Relaxed structures: ZnSiN2

In ZnSiN2, every Si atom was replaced by Ge or Sn. Each began in the structure of ZnSiN2, and the atoms and the lattice relaxed within its symmetry.

ZnGeN2 (Pna21), held on the lattice of ZnSiN2, relaxed in PBE:
{"group": "Pna2_1", "cell": {"a": 5.282, "b": 6.305, "c": 5.069}, "sites": [["Ge", "4a", 0.0783, 0.6251, 0.494], ["N", "4a", 0.0671, 0.6122, 0.1331], ["N", "4a", 0.0929, 0.1381, 0.1049], ["Zn", "4a", 0.0818, 0.1247, 0.4939]]}
